Relaxed structures: CaRuSn

Films of CaRuSn with (100) faces were cut to different thicknesses. Each has the bulk's composition, and bare surfaces. Indices refer to the conventional cell of the ordered crystal (P4/nmm). The in-plane lattice was held at the bulk's, and all atoms relaxed.

CaRuSn (P4/nmm), relaxed in PBEsol:
{"group": "P4/nmm", "origin": 2, "cell": {"a": 4.508, "c": 6.824}, "sites": [["Ca", "2c", 0.25, 0.25, 0.7025], ["Ru", "2a", 0.25, 0.75, 0], ["Sn", "2c", 0.25, 0.25, 0.2027]]}

The (100) surface of CaRuSn (P4/nmm), 6.8 Å film, relaxed in r2SCAN:
9
Lattice="4.5557 0 0 0 6.8594 0 0 0 17.5076" pbc="T T F"
Sn 0 1.337 6.438
Ca 0 4.894 6.441
Ru 2.278 0.105 6.842
Ca 2.278 2.09 8.754
Sn 2.278 5.234 8.754
Ru 0 6.791 8.754
Ru 2.278 0.105 10.666
Sn 0 1.337 11.069
Ca 0 4.894 11.067

The (100) surface of CaRuSn (P4/nmm), 6.8 Å film, relaxed in PBEsol:
9
Lattice="4.5076 0 0 0 6.8243 0 0 0 17.5076" pbc="T T F"
Sn 0 1.342 6.443
Ca 0 4.891 6.442
Ru 2.254 0.1 6.904
Ca 2.254 2.091 8.754
Sn 2.254 5.148 8.754
Ru 0 6.746 8.754
Ru 2.254 0.1 10.604
Sn 0 1.342 11.064
Ca 0 4.891 11.065

The (100) surface of CaRuSn (P4/nmm), 9.0 Å film, relaxed in r2SCAN:
12
Lattice="4.5557 0 0 0 6.8594 0 0 0 19.7614" pbc="T T F"
Ca 0 4.924 6.437
Sn 0 1.406 6.455
Ru 2.278 0.117 6.642
Sn 2.278 5.442 8.743
Ru 0 0.017 8.753
Ca 2.278 2.057 8.768
Sn 0 1.417 11.019
Ca 0 4.802 10.993
Ru 2.278 6.843 11.008
Ru 0 6.743 13.12
Ca 2.278 1.936 13.324
Sn 2.278 5.454 13.306

The (100) surface of CaRuSn (P4/nmm), 9.0 Å film, relaxed in PBEsol:
12
Lattice="4.5076 0 0 0 6.8243 0 0 0 19.7614" pbc="T T F"
Sn 0 1.41 6.476
Ca 0 4.919 6.457
Ru 2.254 0.109 6.706
Ru 0 0.009 8.769
Ca 2.254 2.056 8.772
Sn 2.254 5.374 8.769
Sn 0 1.45 10.992
Ca 0 4.768 10.99
Ru 2.254 6.815 10.993
Ru 0 6.715 13.055
Ca 2.254 1.905 13.305
Sn 2.254 5.414 13.285

The (100) surface of CaRuSn (P4/nmm), 11.3 Å film, relaxed in r2SCAN:
15
Lattice="4.5557 0 0 0 6.8594 0 0 0 22.0152" pbc="T T F"
Sn 0 1.377 6.436
Ca 0 4.888 6.44
Ru 2.278 0.083 6.666
Ca 2.278 2.035 8.745
Ru 0 6.839 8.728
Sn 2.278 5.408 8.765
Sn 0 1.344 11.008
Ca 0 4.791 11.008
Ru 2.278 6.83 11.008
Ca 2.278 2.035 13.27
Sn 2.278 5.408 13.25
Ru 0 6.839 13.288
Ru 2.278 0.083 15.349
Sn 0 1.377 15.579
Ca 0 4.888 15.576

The (100) surface of CaRuSn (P4/nmm), 11.3 Å film, relaxed in PBEsol:
15
Lattice="4.5076 0 0 0 6.8243 0 0 0 22.0152" pbc="T T F"
Sn 0 1.389 6.469
Ca 0 4.89 6.464
Ru 2.254 0.084 6.753
Ru 0 6.794 8.749
Ca 2.254 2.033 8.772
Sn 2.254 5.337 8.802
Sn 0 1.353 11.008
Ca 0 4.755 11.008
Ru 2.254 6.786 11.008
Ca 2.254 2.033 13.244
Sn 2.254 5.337 13.214
Ru 0 6.794 13.266
Ru 2.254 0.084 15.262
Sn 0 1.389 15.546
Ca 0 4.89 15.551

The (100) surface of CaRuSn (P4/nmm), 13.5 Å film, relaxed in r2SCAN:
18
Lattice="4.5557 0 0 0 6.8594 0 0 0 24.269" pbc="T T F"
Sn 0 1.407 6.432
Ca 0 4.925 6.431
Ru 2.278 0.122 6.63
Ru 0 0.018 8.731
Ca 2.278 2.063 8.732
Sn 2.278 5.449 8.739
Ru 2.278 0.006 10.989
Sn 0 1.379 11.017
Ca 0 4.821 10.983
Ca 2.278 2.038 13.286
Sn 2.278 5.481 13.252
Ru 0 6.853 13.28
Sn 0 1.411 15.53
Ca 0 4.796 15.537
Ru 2.278 6.842 15.538
Ru 0 6.738 17.639
Ca 2.278 1.934 17.838
Sn 2.278 5.452 17.837

The (100) surface of CaRuSn (P4/nmm), 13.5 Å film, relaxed in PBEsol:
18
Lattice="4.5076 0 0 0 6.8243 0 0 0 24.269" pbc="T T F"
Sn 0 1.425 6.484
Ca 0 4.929 6.472
Ru 2.254 0.127 6.731
Ru 0 0.009 8.768
Ca 2.254 2.065 8.773
Sn 2.254 5.382 8.79
Ru 2.254 0.005 11.004
Sn 0 1.397 11.025
Ca 0 4.791 11.003
Sn 2.254 5.428 13.244
Ca 2.254 2.034 13.266
Ru 0 6.819 13.265
Sn 0 1.442 15.479
Ca 0 4.759 15.496
Ru 2.254 6.815 15.501
Ru 0 6.697 17.538
Ca 2.254 1.895 17.797
Sn 2.254 5.4 17.785
